Relaxed structures: Cs2Li4Br5Cl

Hydrostatic pressure was applied to Cs2Li4Br5Cl. The atoms and the lattice relaxed at each pressure.

Cs2Li4Br5Cl (I-42m), relaxed in LDA (SIESTA):
{"group": "I-42m", "cell": {"a": 5.771, "c": 18.979}, "sites": [["Br", "2b", 0, 0, 0.5], ["Br", "8h", 0, 0.5, 0.1446], ["Cl", "2a", 0, 0, 0], ["Cs", "4e", 0, 0, 0.2517], ["Li", "8i", 0.2396, 0.2396, 0.933]]}

Cs2Li4Br5Cl (I-42m), at 0.5 GPa, relaxed in HSE06 (our DFT code):
{"group": "I-42m", "cell": {"a": 5.963, "c": 19.382}, "sites": [["Br", "2b", 0, 0, 0.5], ["Br", "8h", 0, 0.5, 0.1402], ["Cl", "2a", 0, 0, 0], ["Cs", "4e", 0, 0, 0.2521], ["Li", "8i", 0.2399, 0.2399, 0.9352]]}

Cs2Li4Br5Cl (I-42m), at 0.5 GPa, relaxed in PBEsol (our DFT code):
{"group": "I-42m", "cell": {"a": 5.873, "c": 19.115}, "sites": [["Br", "2b", 0, 0, 0.5], ["Br", "8h", 0, 0.5, 0.142], ["Cl", "2a", 0, 0, 0], ["Cs", "4e", 0, 0, 0.2518], ["Li", "8i", 0.2398, 0.2398, 0.9342]]}

Cs2Li4Br5Cl (I-42m), at 0.5 GPa, relaxed in r2SCAN (our DFT code):
{"group": "I-42m", "cell": {"a": 5.946, "c": 19.326}, "sites": [["Br", "2b", 0, 0, 0.5], ["Br", "8h", 0, 0.5, 0.1404], ["Cl", "2a", 0, 0, 0], ["Cs", "4e", 0, 0, 0.2518], ["Li", "8i", 0.2401, 0.2401, 0.9351]]}

Cs2Li4Br5Cl (I-42m), at 0.5 GPa, relaxed in LDA (SIESTA):
{"group": "I-42m", "cell": {"a": 5.745, "c": 18.797}, "sites": [["Br", "2b", 0, 0, 0.5], ["Br", "8h", 0, 0.5, 0.1443], ["Cl", "2a", 0, 0, 0], ["Cs", "4e", 0, 0, 0.2517], ["Li", "8i", 0.2396, 0.2396, 0.9332]]}

Cs2Li4Br5Cl (I-42m), at 1 GPa, relaxed in HSE06 (our DFT code):
{"group": "I-42m", "cell": {"a": 5.923, "c": 19.192}, "sites": [["Br", "2b", 0, 0, 0.5], ["Br", "8h", 0, 0.5, 0.1402], ["Cl", "2a", 0, 0, 0], ["Cs", "4e", 0, 0, 0.2519], ["Li", "8i", 0.2399, 0.2399, 0.9352]]}

Cs2Li4Br5Cl (I-42m), at 1 GPa, relaxed in PBEsol (our DFT code):
{"group": "I-42m", "cell": {"a": 5.838, "c": 18.926}, "sites": [["Br", "2b", 0, 0, 0.5], ["Br", "8h", 0, 0.5, 0.1419], ["Cl", "2a", 0, 0, 0], ["Cs", "4e", 0, 0, 0.2517], ["Li", "8i", 0.2398, 0.2398, 0.9343]]}

Cs2Li4Br5Cl (I-42m), at 1 GPa, relaxed in r2SCAN (our DFT code):
{"group": "I-42m", "cell": {"a": 5.909, "c": 19.134}, "sites": [["Br", "2b", 0, 0, 0.5], ["Br", "8h", 0, 0.5, 0.1403], ["Cl", "2a", 0, 0, 0], ["Cs", "4e", 0, 0, 0.2517], ["Li", "8i", 0.2401, 0.2401, 0.9352]]}

Cs2Li4Br5Cl (I-42m), at 1 GPa, relaxed in LDA (SIESTA):
{"group": "I-42m", "cell": {"a": 5.725, "c": 18.61}, "sites": [["Br", "2b", 0, 0, 0.5], ["Br", "8h", 0, 0.5, 0.1441], ["Cl", "2a", 0, 0, 0], ["Cs", "4e", 0, 0, 0.2517], ["Li", "8i", 0.2397, 0.2397, 0.9334]]}

Cs2Li4Br5Cl (I-42m), at 1.5 GPa, relaxed in HSE06 (our DFT code):
{"group": "I-42m", "cell": {"a": 5.889, "c": 19.009}, "sites": [["Br", "2b", 0, 0, 0.5], ["Br", "8h", 0, 0.5, 0.1402], ["Cl", "2a", 0, 0, 0], ["Cs", "4e", 0, 0, 0.2518], ["Li", "8i", 0.24, 0.24, 0.9353]]}

Cs2Li4Br5Cl (I-42m), at 1.5 GPa, relaxed in PBEsol (our DFT code):
{"group": "I-42m", "cell": {"a": 5.808, "c": 18.742}, "sites": [["Br", "2b", 0, 0, 0.5], ["Br", "8h", 0, 0.5, 0.1418], ["Cl", "2a", 0, 0, 0], ["Cs", "4e", 0, 0, 0.2516], ["Li", "8i", 0.2399, 0.2399, 0.9344]]}

Cs2Li4Br5Cl (I-42m), at 1.5 GPa, relaxed in r2SCAN (our DFT code):
{"group": "I-42m", "cell": {"a": 5.878, "c": 18.953}, "sites": [["Br", "2b", 0, 0, 0.5], ["Br", "8h", 0, 0.5, 0.1402], ["Cl", "2a", 0, 0, 0], ["Cs", "4e", 0, 0, 0.2516], ["Li", "8i", 0.2401, 0.2401, 0.9353]]}

Cs2Li4Br5Cl (I-42m), at 1.5 GPa, relaxed in LDA (SIESTA):
{"group": "I-42m", "cell": {"a": 5.708, "c": 18.417}, "sites": [["Br", "2b", 0, 0, 0.5], ["Br", "8h", 0, 0.5, 0.1437], ["Cl", "2a", 0, 0, 0], ["Cs", "4e", 0, 0, 0.2516], ["Li", "8i", 0.2398, 0.2398, 0.9337]]}
